Relaxed structures: ScN

Films of ScN with (110) faces were cut to different thicknesses. Each has the bulk's composition, and bare surfaces. The in-plane lattice was held at the bulk's, and all atoms relaxed.

The (110) surface of ScN (Fm-3m), 11.1 Å film, relaxed in PBEsol (VASP):
14
Lattice="3.1626 0 0 0 4.4726 0 0 0 22.4879" pbc="T T F"
Sc 1.581 0 6.615
N 1.581 2.236 6.598
N 0 0 8.001
Sc 0 2.236 8.005
Sc 1.581 0 9.689
N 1.581 2.236 9.686
N 0 0 11.244
Sc 0 2.236 11.244
Sc 1.581 0 12.799
N 1.581 2.236 12.802
N 0 0 14.487
Sc 0 2.236 14.483
Sc 1.581 0 15.873
N 1.581 2.236 15.89
